Relaxed structures: In4GaPAs4

A uniaxial stress strained In4GaPAs4 along [010]. Positive strain is tensile. Indices refer to the conventional cell of the ordered crystal (Imm2). On the tetragonal axes of the simpler crystal in which P and As aren't told apart, [010] is of the type <100>. The atoms and the rest of the lattice relaxed, so that the only stress is the imposed one.

In4GaPAs4 (Imm2), relaxed in r2SCAN (our DFT code):
{"group": "Imm2", "cell": {"a": 4.218, "b": 4.228, "c": 29.969}, "sites": [["As", "2b", 0, 0.5, 0.1994], ["As", "2b", 0, 0.5, 0.408], ["As", "2b", 0, 0.5, 0.5952], ["As", "2b", 0, 0.5, 0.8036], ["Ga", "2a", 0, 0, 0.4525], ["In", "2a", 0, 0, 0.0431], ["In", "2a", 0, 0, 0.2514], ["In", "2a", 0, 0, 0.6471], ["In", "2a", 0, 0, 0.8556], ["P", "2b", 0, 0.5, 0.9941]]}

In4GaPAs4 (Imm2), relaxed in BEEF-vdW (VASP):
{"group": "Imm2", "cell": {"a": 4.297, "b": 4.308, "c": 30.512}, "sites": [["As", "2b", 0, 0.5, 0.1993], ["As", "2b", 0, 0.5, 0.4081], ["As", "2b", 0, 0.5, 0.595], ["As", "2b", 0, 0.5, 0.8037], ["Ga", "2a", 0, 0, 0.4528], ["In", "2a", 0, 0, 0.0428], ["In", "2a", 0, 0, 0.2514], ["In", "2a", 0, 0, 0.647], ["In", "2a", 0, 0, 0.8557], ["P", "2b", 0, 0.5, 0.9943]]}

In4GaPAs4 (Imm2), relaxed in r2SCAN+SOC (our DFT code):
{"group": "Imm2", "cell": {"a": 4.217, "b": 4.227, "c": 29.961}, "sites": [["As", "2b", 0, 0.5, 0.1994], ["As", "2b", 0, 0.5, 0.408], ["As", "2b", 0, 0.5, 0.5952], ["As", "2b", 0, 0.5, 0.8036], ["Ga", "2a", 0, 0, 0.4525], ["In", "2a", 0, 0, 0.0431], ["In", "2a", 0, 0, 0.2514], ["In", "2a", 0, 0, 0.6472], ["In", "2a", 0, 0, 0.8556], ["P", "2b", 0, 0.5, 0.9941]]}

In4GaPAs4 (Imm2), relaxed in HSE06 (our DFT code):
{"group": "Imm2", "cell": {"a": 4.217, "b": 4.226, "c": 30.015}, "sites": [["As", "2a", 0, 0, 0.1994], ["As", "2a", 0, 0, 0.4078], ["As", "2a", 0, 0, 0.5953], ["As", "2a", 0, 0, 0.8035], ["Ga", "2b", 0, 0.5, 0.4525], ["In", "2b", 0, 0.5, 0.0432], ["In", "2b", 0, 0.5, 0.2513], ["In", "2b", 0, 0.5, 0.6472], ["In", "2b", 0, 0.5, 0.8554], ["P", "2a", 0, 0, 0.9944]]}

In4GaPAs4 (Imm2), relaxed in HISS (our DFT code):
{"group": "Imm2", "cell": {"a": 4.185, "b": 4.194, "c": 29.82}, "sites": [["As", "2b", 0, 0.5, 0.1994], ["As", "2b", 0, 0.5, 0.4077], ["As", "2b", 0, 0.5, 0.5954], ["As", "2b", 0, 0.5, 0.8035], ["Ga", "2a", 0, 0, 0.4525], ["In", "2a", 0, 0, 0.0433], ["In", "2a", 0, 0, 0.2513], ["In", "2a", 0, 0, 0.6472], ["In", "2a", 0, 0, 0.8554], ["P", "2b", 0, 0.5, 0.9944]]}

In4GaPAs4 (Imm2), -0.8% uniaxial strain along [010], relaxed in r2SCAN (our DFT code):
{"group": "Imm2", "cell": {"a": 4.194, "b": 4.219, "c": 30.092}, "sites": [["As", "2a", 0, 0, 0.1965], ["As", "2a", 0, 0, 0.4049], ["As", "2a", 0, 0, 0.5921], ["As", "2a", 0, 0, 0.8008], ["Ga", "2b", 0, 0.5, 0.0474], ["In", "2b", 0, 0.5, 0.2485], ["In", "2b", 0, 0.5, 0.4568], ["In", "2b", 0, 0.5, 0.6443], ["In", "2b", 0, 0.5, 0.8527], ["P", "2a", 0, 0, 0.006]]}

In4GaPAs4 (Imm2), -0.8% uniaxial strain along [010], relaxed in PBEsol (our DFT code):
{"group": "Imm2", "cell": {"a": 4.184, "b": 4.208, "c": 29.949}, "sites": [["As", "2b", 0, 0.5, 0.1965], ["As", "2b", 0, 0.5, 0.405], ["As", "2b", 0, 0.5, 0.5921], ["As", "2b", 0, 0.5, 0.8008], ["Ga", "2a", 0, 0, 0.0473], ["In", "2a", 0, 0, 0.2485], ["In", "2a", 0, 0, 0.4569], ["In", "2a", 0, 0, 0.6442], ["In", "2a", 0, 0, 0.8528], ["P", "2b", 0, 0.5, 0.006]]}

In4GaPAs4 (Imm2), -0.8% uniaxial strain along [010], relaxed in BEEF-vdW (VASP):
{"group": "Imm2", "cell": {"a": 4.274, "b": 4.299, "c": 30.627}, "sites": [["As", "2b", 0, 0.5, 0.1965], ["As", "2b", 0, 0.5, 0.4051], ["As", "2b", 0, 0.5, 0.592], ["As", "2b", 0, 0.5, 0.8008], ["Ga", "2a", 0, 0, 0.0472], ["In", "2a", 0, 0, 0.2485], ["In", "2a", 0, 0, 0.457], ["In", "2a", 0, 0, 0.6442], ["In", "2a", 0, 0, 0.8529], ["P", "2b", 0, 0.5, 0.0058]]}

In4GaPAs4 (Imm2), -0.8% uniaxial strain along [010], relaxed in r2SCAN+SOC (our DFT code):
{"group": "Imm2", "cell": {"a": 4.193, "b": 4.218, "c": 30.084}, "sites": [["As", "2b", 0, 0.5, 0.1965], ["As", "2b", 0, 0.5, 0.4049], ["As", "2b", 0, 0.5, 0.5921], ["As", "2b", 0, 0.5, 0.8008], ["Ga", "2a", 0, 0, 0.0474], ["In", "2a", 0, 0, 0.2485], ["In", "2a", 0, 0, 0.4567], ["In", "2a", 0, 0, 0.6443], ["In", "2a", 0, 0, 0.8527], ["P", "2b", 0, 0.5, 0.006]]}

In4GaPAs4 (Imm2), -0.8% uniaxial strain along [010], relaxed in HSE06 (our DFT code):
{"group": "Imm2", "cell": {"a": 4.192, "b": 4.218, "c": 30.134}, "sites": [["As", "2b", 0, 0.5, 0.1967], ["As", "2b", 0, 0.5, 0.4048], ["As", "2b", 0, 0.5, 0.5924], ["As", "2b", 0, 0.5, 0.8008], ["Ga", "2a", 0, 0, 0.0474], ["In", "2a", 0, 0, 0.2485], ["In", "2a", 0, 0, 0.4566], ["In", "2a", 0, 0, 0.6444], ["In", "2a", 0, 0, 0.8527], ["P", "2b", 0, 0.5, 0.0058]]}

In4GaPAs4 (Imm2), -0.8% uniaxial strain along [010], relaxed in HISS (our DFT code):
{"group": "Imm2", "cell": {"a": 4.161, "b": 4.186, "c": 29.936}, "sites": [["As", "2a", 0, 0, 0.1967], ["As", "2a", 0, 0, 0.4048], ["As", "2a", 0, 0, 0.5924], ["As", "2a", 0, 0, 0.8008], ["Ga", "2b", 0, 0.5, 0.0475], ["In", "2b", 0, 0.5, 0.2485], ["In", "2b", 0, 0.5, 0.4565], ["In", "2b", 0, 0.5, 0.6445], ["In", "2b", 0, 0.5, 0.8526], ["P", "2a", 0, 0, 0.0057]]}

In4GaPAs4 (Imm2), -1.6% uniaxial strain along [010], relaxed in r2SCAN (our DFT code):
{"group": "Imm2", "cell": {"a": 4.16, "b": 4.219, "c": 30.212}, "sites": [["As", "2a", 0, 0, 0.1967], ["As", "2a", 0, 0, 0.405], ["As", "2a", 0, 0, 0.5923], ["As", "2a", 0, 0, 0.8009], ["Ga", "2b", 0, 0.5, 0.0474], ["In", "2b", 0, 0.5, 0.2483], ["In", "2b", 0, 0.5, 0.4566], ["In", "2b", 0, 0.5, 0.6442], ["In", "2b", 0, 0.5, 0.8526], ["P", "2a", 0, 0, 0.0061]]}

In4GaPAs4 (Imm2), -1.6% uniaxial strain along [010], relaxed in PBEsol (our DFT code):
{"group": "Imm2", "cell": {"a": 4.15, "b": 4.209, "c": 30.07}, "sites": [["As", "2b", 0, 0.5, 0.1967], ["As", "2b", 0, 0.5, 0.4051], ["As", "2b", 0, 0.5, 0.5922], ["As", "2b", 0, 0.5, 0.8009], ["Ga", "2a", 0, 0, 0.0472], ["In", "2a", 0, 0, 0.2483], ["In", "2a", 0, 0, 0.4567], ["In", "2a", 0, 0, 0.6441], ["In", "2a", 0, 0, 0.8526], ["P", "2b", 0, 0.5, 0.0061]]}

In4GaPAs4 (Imm2), -1.6% uniaxial strain along [010], relaxed in BEEF-vdW (VASP):
{"group": "Imm2", "cell": {"a": 4.239, "b": 4.3, "c": 30.742}, "sites": [["As", "2a", 0, 0, 0.1966], ["As", "2a", 0, 0, 0.4053], ["As", "2a", 0, 0, 0.5921], ["As", "2a", 0, 0, 0.801], ["Ga", "2b", 0, 0.5, 0.0471], ["In", "2b", 0, 0.5, 0.2483], ["In", "2b", 0, 0.5, 0.4569], ["In", "2b", 0, 0.5, 0.6441], ["In", "2b", 0, 0.5, 0.8527], ["P", "2a", 0, 0, 0.006]]}

In4GaPAs4 (Imm2), -1.6% uniaxial strain along [010], relaxed in r2SCAN+SOC (our DFT code):
{"group": "Imm2", "cell": {"a": 4.159, "b": 4.218, "c": 30.205}, "sites": [["As", "2a", 0, 0, 0.1967], ["As", "2a", 0, 0, 0.405], ["As", "2a", 0, 0, 0.5923], ["As", "2a", 0, 0, 0.8009], ["Ga", "2b", 0, 0.5, 0.0474], ["In", "2b", 0, 0.5, 0.2483], ["In", "2b", 0, 0.5, 0.4566], ["In", "2b", 0, 0.5, 0.6442], ["In", "2b", 0, 0.5, 0.8526], ["P", "2a", 0, 0, 0.0061]]}

In4GaPAs4 (Imm2), -1.6% uniaxial strain along [010], relaxed in HSE06 (our DFT code):
{"group": "Imm2", "cell": {"a": 4.158, "b": 4.218, "c": 30.252}, "sites": [["As", "2b", 0, 0.5, 0.1968], ["As", "2b", 0, 0.5, 0.4049], ["As", "2b", 0, 0.5, 0.5925], ["As", "2b", 0, 0.5, 0.8009], ["Ga", "2a", 0, 0, 0.0473], ["In", "2a", 0, 0, 0.2484], ["In", "2a", 0, 0, 0.4565], ["In", "2a", 0, 0, 0.6443], ["In", "2a", 0, 0, 0.8525], ["P", "2b", 0, 0.5, 0.0059]]}

In4GaPAs4 (Imm2), -1.6% uniaxial strain along [010], relaxed in HISS (our DFT code):
{"group": "Imm2", "cell": {"a": 4.127, "b": 4.187, "c": 30.051}, "sites": [["As", "2b", 0, 0.5, 0.1968], ["As", "2b", 0, 0.5, 0.4049], ["As", "2b", 0, 0.5, 0.5925], ["As", "2b", 0, 0.5, 0.8009], ["Ga", "2a", 0, 0, 0.0474], ["In", "2a", 0, 0, 0.2484], ["In", "2a", 0, 0, 0.4564], ["In", "2a", 0, 0, 0.6444], ["In", "2a", 0, 0, 0.8525], ["P", "2b", 0, 0.5, 0.0059]]}

In4GaPAs4 (Imm2), -2.4% uniaxial strain along [010], relaxed in r2SCAN (our DFT code):
{"group": "Imm2", "cell": {"a": 4.126, "b": 4.22, "c": 30.331}, "sites": [["As", "2a", 0, 0, 0.1968], ["As", "2a", 0, 0, 0.4052], ["As", "2a", 0, 0, 0.5924], ["As", "2a", 0, 0, 0.801], ["Ga", "2b", 0, 0.5, 0.0473], ["In", "2b", 0, 0.5, 0.2482], ["In", "2b", 0, 0.5, 0.4564], ["In", "2b", 0, 0.5, 0.644], ["In", "2b", 0, 0.5, 0.8524], ["P", "2a", 0, 0, 0.0063]]}

In4GaPAs4 (Imm2), -2.4% uniaxial strain along [010], relaxed in PBEsol (our DFT code):
{"group": "Imm2", "cell": {"a": 4.116, "b": 4.21, "c": 30.192}, "sites": [["As", "2b", 0, 0.5, 0.1968], ["As", "2b", 0, 0.5, 0.4053], ["As", "2b", 0, 0.5, 0.5924], ["As", "2b", 0, 0.5, 0.8011], ["Ga", "2a", 0, 0, 0.0471], ["In", "2a", 0, 0, 0.2482], ["In", "2a", 0, 0, 0.4565], ["In", "2a", 0, 0, 0.644], ["In", "2a", 0, 0, 0.8524], ["P", "2b", 0, 0.5, 0.0062]]}

In4GaPAs4 (Imm2), -2.4% uniaxial strain along [010], relaxed in BEEF-vdW (VASP):
{"group": "Imm2", "cell": {"a": 4.205, "b": 4.3, "c": 30.858}, "sites": [["As", "2b", 0, 0.5, 0.1968], ["As", "2b", 0, 0.5, 0.4054], ["As", "2b", 0, 0.5, 0.5923], ["As", "2b", 0, 0.5, 0.8011], ["Ga", "2a", 0, 0, 0.047], ["In", "2a", 0, 0, 0.2482], ["In", "2a", 0, 0, 0.4567], ["In", "2a", 0, 0, 0.6439], ["In", "2a", 0, 0, 0.8526], ["P", "2b", 0, 0.5, 0.0061]]}

In4GaPAs4 (Imm2), -2.4% uniaxial strain along [010], relaxed in r2SCAN+SOC (our DFT code):
{"group": "Imm2", "cell": {"a": 4.125, "b": 4.219, "c": 30.324}, "sites": [["As", "2b", 0, 0.5, 0.1968], ["As", "2b", 0, 0.5, 0.4052], ["As", "2b", 0, 0.5, 0.5924], ["As", "2b", 0, 0.5, 0.801], ["Ga", "2a", 0, 0, 0.0473], ["In", "2a", 0, 0, 0.2482], ["In", "2a", 0, 0, 0.4564], ["In", "2a", 0, 0, 0.644], ["In", "2a", 0, 0, 0.8524], ["P", "2b", 0, 0.5, 0.0062]]}

In4GaPAs4 (Imm2), -2.4% uniaxial strain along [010], relaxed in HSE06 (our DFT code):
{"group": "Imm2", "cell": {"a": 4.125, "b": 4.219, "c": 30.368}, "sites": [["As", "2b", 0, 0.5, 0.1969], ["As", "2b", 0, 0.5, 0.405], ["As", "2b", 0, 0.5, 0.5926], ["As", "2b", 0, 0.5, 0.801], ["Ga", "2a", 0, 0, 0.0473], ["In", "2a", 0, 0, 0.2483], ["In", "2a", 0, 0, 0.4563], ["In", "2a", 0, 0, 0.6442], ["In", "2a", 0, 0, 0.8524], ["P", "2b", 0, 0.5, 0.006]]}

In4GaPAs4 (Imm2), -2.4% uniaxial strain along [010], relaxed in HISS (our DFT code):
{"group": "Imm2", "cell": {"a": 4.094, "b": 4.188, "c": 30.166}, "sites": [["As", "2a", 0, 0, 0.197], ["As", "2a", 0, 0, 0.405], ["As", "2a", 0, 0, 0.5927], ["As", "2a", 0, 0, 0.801], ["Ga", "2b", 0, 0.5, 0.0473], ["In", "2b", 0, 0.5, 0.2483], ["In", "2b", 0, 0.5, 0.4562], ["In", "2b", 0, 0.5, 0.6442], ["In", "2b", 0, 0.5, 0.8523], ["P", "2a", 0, 0, 0.006]]}

In4GaPAs4 (Imm2), -2.4% uniaxial strain along [010], other dimensions held, relaxed in r2SCAN (our DFT code):
{"group": "Imm2", "cell": {"a": 4.126, "b": 4.218, "c": 29.969}, "sites": [["As", "2a", 0, 0, 0.1968], ["As", "2a", 0, 0, 0.4052], ["As", "2a", 0, 0, 0.5923], ["As", "2a", 0, 0, 0.801], ["Ga", "2b", 0, 0.5, 0.0472], ["In", "2b", 0, 0.5, 0.2482], ["In", "2b", 0, 0.5, 0.4565], ["In", "2b", 0, 0.5, 0.6439], ["In", "2b", 0, 0.5, 0.8524], ["P", "2a", 0, 0, 0.0063]]}

In4GaPAs4 (Imm2), -2.4% uniaxial strain along [010], other dimensions held, relaxed in PBEsol (our DFT code):
{"group": "Imm2", "cell": {"a": 4.116, "b": 4.206, "c": 29.828}, "sites": [["As", "2b", 0, 0.5, 0.1968], ["As", "2b", 0, 0.5, 0.4053], ["As", "2b", 0, 0.5, 0.5923], ["As", "2b", 0, 0.5, 0.8011], ["Ga", "2a", 0, 0, 0.0471], ["In", "2a", 0, 0, 0.2481], ["In", "2a", 0, 0, 0.4566], ["In", "2a", 0, 0, 0.6439], ["In", "2a", 0, 0, 0.8525], ["P", "2b", 0, 0.5, 0.0064]]}

In4GaPAs4 (Imm2), -2.4% uniaxial strain along [010], other dimensions held, relaxed in BEEF-vdW (VASP):
{"group": "Imm2", "cell": {"a": 4.205, "b": 4.297, "c": 30.513}, "sites": [["As", "2a", 0, 0, 0.1967], ["As", "2a", 0, 0, 0.4054], ["As", "2a", 0, 0, 0.5922], ["As", "2a", 0, 0, 0.8011], ["Ga", "2b", 0, 0.5, 0.047], ["In", "2b", 0, 0.5, 0.2482], ["In", "2b", 0, 0.5, 0.4568], ["In", "2b", 0, 0.5, 0.6439], ["In", "2b", 0, 0.5, 0.8526], ["P", "2a", 0, 0, 0.0062]]}

In4GaPAs4 (Imm2), -2.4% uniaxial strain along [010], other dimensions held, relaxed in r2SCAN+SOC (our DFT code):
{"group": "Imm2", "cell": {"a": 4.125, "b": 4.217, "c": 29.96}, "sites": [["As", "2b", 0, 0.5, 0.1968], ["As", "2b", 0, 0.5, 0.4052], ["As", "2b", 0, 0.5, 0.5923], ["As", "2b", 0, 0.5, 0.801], ["Ga", "2a", 0, 0, 0.0472], ["In", "2a", 0, 0, 0.2482], ["In", "2a", 0, 0, 0.4565], ["In", "2a", 0, 0, 0.644], ["In", "2a", 0, 0, 0.8524], ["P", "2b", 0, 0.5, 0.0063]]}

In4GaPAs4 (Imm2), -2.4% uniaxial strain along [010], other dimensions held, relaxed in HSE06 (our DFT code):
{"group": "Imm2", "cell": {"a": 4.125, "b": 4.217, "c": 30.015}, "sites": [["As", "2b", 0, 0.5, 0.1969], ["As", "2b", 0, 0.5, 0.4051], ["As", "2b", 0, 0.5, 0.5925], ["As", "2b", 0, 0.5, 0.801], ["Ga", "2a", 0, 0, 0.0472], ["In", "2a", 0, 0, 0.2482], ["In", "2a", 0, 0, 0.4564], ["In", "2a", 0, 0, 0.6441], ["In", "2a", 0, 0, 0.8524], ["P", "2b", 0, 0.5, 0.0061]]}

In4GaPAs4 (Imm2), -2.4% uniaxial strain along [010], other dimensions held, relaxed in HISS (our DFT code):
{"group": "Imm2", "cell": {"a": 4.094, "b": 4.186, "c": 29.818}, "sites": [["As", "2a", 0, 0, 0.1969], ["As", "2a", 0, 0, 0.4051], ["As", "2a", 0, 0, 0.5926], ["As", "2a", 0, 0, 0.801], ["Ga", "2b", 0, 0.5, 0.0473], ["In", "2b", 0, 0.5, 0.2482], ["In", "2b", 0, 0.5, 0.4563], ["In", "2b", 0, 0.5, 0.6442], ["In", "2b", 0, 0.5, 0.8523], ["P", "2a", 0, 0, 0.0061]]}
